Relaxed structures: FeYAsS

Films of FeYAsS with (100) faces were cut to different thicknesses. Each has the bulk's composition, and bare surfaces. Indices refer to the conventional cell of the ordered crystal (P4/nmm). The in-plane lattice was held at the bulk's, and all atoms relaxed.

The (100) surface of FeYAsS (P4/nmm), 4.4 Å film, spin-polarized, relaxed in PBE (VASP):
8
Lattice="4.4493 0 0 0 7.9902 0 0 0 15.2246" pbc="T T F"
As 0 3.478 6.116
S 2.225 7.502 6.182
Fe 2.225 4.045 6.859
Y 0 6.523 7.252
Y 2.225 1.467 7.973
Fe 0 3.945 8.365
S 0 0.488 9.042
As 2.225 4.512 9.108

The (100) surface of FeYAsS (P4/nmm), 6.7 Å film, spin-polarized, relaxed in PBE (VASP):
12
Lattice="4.4493 0 0 0 7.9902 0 0 0 17.4493" pbc="T T F"
S 2.225 7.822 6.044
As 0 3.46 6.361
Y 0 6.511 6.583
Fe 2.225 3.701 7.204
S 0 0.001 8.725
Y 2.225 1.252 8.725
Fe 0 3.943 8.725
As 2.225 5.394 8.725
Fe 2.225 3.701 10.245
Y 0 6.511 10.866
As 0 3.46 11.088
S 2.225 7.822 11.405

The (100) surface of FeYAsS (P4/nmm), 8.9 Å film, spin-polarized, relaxed in PBE (VASP):
16
Lattice="4.4493 0 0 0 7.9902 0 0 0 19.6739" pbc="T T F"
S 2.225 7.541 5.889
Y 0 6.273 6.573
As 0 3.23 6.681
Fe 2.225 3.778 7.404
Y 2.225 1.103 8.197
S 0 7.754 8.714
Fe 0 4.197 8.892
As 2.225 5.344 9.04
As 0 2.646 10.634
Fe 2.225 3.793 10.782
S 2.225 0.236 10.959
Y 0 6.887 11.477
Fe 0 4.212 12.269
As 2.225 4.76 12.993
Y 2.225 1.717 13.101
S 0 0.449 13.785
